Relaxed structures: Nb2Ir2In

Films of Nb2Ir2In were cut with (100) or (101) faces. Each has the bulk's composition, and bare surfaces. Indices refer to the conventional cell of the ordered crystal (P4/mbm). The in-plane lattice was held at the bulk's, and all atoms relaxed.

Nb2Ir2In (P4/mbm), relaxed in r2SCAN+D3(BJ)-ATM:
{"group": "P4/mbm", "cell": {"a": 7.686, "c": 2.934}, "sites": [["In", "2b", 0, 0, 0.5], ["Ir", "4h", 0.1287, 0.3713, 0.5], ["Nb", "4g", 0.1643, 0.6643, 0]]}

The (100) surface of Nb2Ir2In (P4/mbm), 11.5 Å film, relaxed in r2SCAN+D3(BJ)-ATM:
15
Lattice="7.6864 0 0 0 2.9339 0 0 0 23.1854" pbc="T T F"
Nb 6.296 0 6.713
Ir 0.82 1.467 6.758
In 3.724 1.467 7.494
Ir 6.73 1.467 8.845
Nb 1.316 0 8.941
Nb 5.108 0 10.37
Ir 2.88 1.467 10.557
In 0 1.467 11.593
Ir 4.806 1.467 12.628
Nb 2.578 0 12.816
Nb 6.371 0 14.244
Ir 0.956 1.467 14.34
In 3.962 1.467 15.692
Ir 6.866 1.467 16.428
Nb 1.39 0 16.473

The (101) surface of Nb2Ir2In (P4/mbm), 9.6 Å film, relaxed in r2SCAN:
35
Lattice="7.708 0 0 0 8.2494 0 0 0 22.0836" pbc="T T F"
In 3.698 3.303 6.733
Nb 5.09 6.025 6.693
Ir 1.023 2.119 6.827
Ir 6.499 4.038 7.346
Nb 2.724 0.312 7.544
Nb 6.351 1.495 7.848
In 0.16 6.777 7.831
Ir 2.904 5.896 7.976
Nb 1.136 3.899 8.514
Ir 4.957 7.687 8.637
Ir 0.986 1.133 9.326
Nb 5.21 5.084 9.314
In 3.852 2.117 9.666
Ir 6.72 2.923 10.04
Nb 2.667 7.414 10.17
Nb 6.473 0.281 10.638
Ir 2.826 4.699 10.582
In 0 5.635 11.042
Nb 1.235 2.74 11.445
Ir 4.882 6.571 11.502
Nb 5.041 3.856 11.914
Ir 0.988 0.098 12.044
In 3.856 0.904 12.418
Ir 6.722 1.889 12.758
Nb 2.498 6.186 12.769
Ir 2.751 3.583 13.447
Nb 6.572 7.371 13.57
Ir 4.804 5.374 14.108
Nb 1.357 1.526 14.236
In 7.548 4.494 14.253
Nb 4.984 2.709 14.54
Ir 1.209 7.233 14.737
Ir 6.685 0.902 15.256
Nb 2.618 5.245 15.391
In 4.009 7.967 15.351

The (101) surface of Nb2Ir2In (P4/mbm), 9.6 Å film, relaxed in PBEsol:
35
Lattice="7.6632 0 0 0 8.2011 0 0 0 22.0836" pbc="T T F"
Nb 5.072 5.959 6.725
In 3.677 3.261 6.784
Ir 0.994 2.102 6.852
Ir 6.477 3.967 7.348
Nb 2.71 0.309 7.565
Nb 6.296 1.452 7.868
In 0.152 6.742 7.894
Ir 2.885 5.847 7.991
Nb 1.136 3.869 8.551
Ir 4.918 7.609 8.665
Ir 0.978 1.124 9.338
Nb 5.177 5.023 9.315
In 3.825 2.103 9.676
Ir 6.678 2.895 10.041
Nb 2.643 7.368 10.175
Nb 6.43 0.27 10.636
Ir 2.811 4.686 10.592
In 0 5.602 11.042
Nb 1.233 2.734 11.448
Ir 4.852 6.518 11.492
Nb 5.02 3.837 11.908
Ir 0.985 0.108 12.042
In 3.838 0.901 12.407
Ir 6.685 1.879 12.745
Nb 2.486 6.182 12.769
Ir 2.745 3.596 13.419
Nb 6.528 7.336 13.532
Ir 4.778 5.358 14.093
Nb 1.367 1.551 14.216
In 7.511 4.462 14.19
Nb 4.954 2.695 14.519
Ir 1.186 7.237 14.736
Ir 6.669 0.901 15.231
In 3.986 7.944 15.3
Nb 2.591 5.245 15.359

The (101) surface of Nb2Ir2In (P4/mbm), 9.6 Å film, relaxed in r2SCAN+D3(BJ)-ATM:
35
Lattice="7.6864 0 0 0 8.2273 0 0 0 22.0836" pbc="T T F"
In 3.692 3.291 6.746
Nb 5.08 6.015 6.69
Ir 1.012 2.116 6.83
Ir 6.484 4.033 7.344
Nb 2.721 0.319 7.543
Nb 6.322 1.494 7.85
In 0.156 6.768 7.859
Ir 2.896 5.88 7.977
Nb 1.133 3.895 8.523
Ir 4.944 7.664 8.643
Ir 0.984 1.132 9.327
Nb 5.196 5.067 9.315
In 3.839 2.112 9.673
Ir 6.699 2.915 10.041
Nb 2.655 7.396 10.168
Nb 6.454 0.278 10.637
Ir 2.818 4.689 10.583
In 0 5.62 11.042
Nb 1.233 2.735 11.447
Ir 4.868 6.552 11.5
Nb 5.031 3.845 11.916
Ir 0.987 0.098 12.042
In 3.848 0.901 12.411
Ir 6.703 1.881 12.757
Nb 2.49 6.174 12.769
Ir 2.743 3.577 13.441
Nb 6.553 7.346 13.56
Ir 4.791 5.36 14.107
Nb 1.364 1.519 14.233
In 7.53 4.472 14.224
Nb 4.966 2.694 14.541
Ir 1.203 7.208 14.74
Ir 6.674 0.897 15.253
In 3.994 7.949 15.337
Nb 2.606 5.225 15.393
